Rb2Sc2Bi2Te (I4/mmm)

Rb2Sc2Bi2Te was derived from Rb2Sc2Bi2Se (I4/mmm) by replacing Se by Te.

Structure relaxed by r2SCAN in the program VASP. Also run on that structure: the hybrid HSE06 (VASP). Relaxed separately: PBEsol (GPAW) and the machine-learned potential PET-OMat-S.

Computing times, on virtual CPUs of a shared Intel Xeon server
Method | k-points | One run
r2SCAN (VASP) | 7×7×7 | not given
r2SCAN (GPAW) | 7×7×7 | 12 min on 8 CPUs
PBEsol (GPAW) | 7×7×7 | 2.8 min on 8 CPUs
SCAN (GPAW) | 7×7×7 | 13 min on 8 CPUs
HSE06 (VASP) | 6×6×6 | not given
PET-OMat-S | n/a | under 1 s on 1 CPU
One run is the wall time to compute the 7-atom cell from scratch, at fixed geometry with those k-points, plus any analysis of its bands, orbitals and charges, which differs between methods. HSE06 (VASP) takes its exact exchange from every second k-point along each axis.

A machine-learned potential finds that this structure, once disturbed, distorts and gains at least 47 meV per atom. HSE06 tends to make a metal's bands too wide and its moments too large, so a GGA is often nearer to measurement. The density of states is a broadened average over interpolated bands, and can be 20% or more from the value at the Fermi level itself.

The crystal is tetragonal (I4/mmm). Its primitive cell in fractional coordinates:
a, b, c = 5.376, 5.376, 10.12 Å; α, β, γ = 105.4°, 74.6°, 90°
Sc 0.5 0 0
Sc 0 0.5 0
Te 0 0 0
Rb 0.1862 0.8138 0.6276
Rb 0.8138 0.1862 0.3724
Bi 0.3974 0.6026 0.2052
Bi 0.6026 0.3974 0.7948

Method | Formation energy (eV/atom) | Volume per atom (Å³) | Bulk modulus (GPa) | Density of states at E_F (states/eV per atom)
r2SCAN | −0.774 | 38.72 | n/a | 0.26
HSE06 | n/a | n/a | n/a | 0.14
PBEsol | −0.631 | 37.24 | n/a | 0.35
PET-OMat-S | −0.601 | 39.46 | 21 | n/a

It has no band gap in r2SCAN, and the states at the Fermi level are mainly Bi p and Sc d. It has none in HSE06 either.

At 0 K, PET-OMat-S finds it unstable, with imaginary vibration at the zone centre (down to 35i cm⁻¹).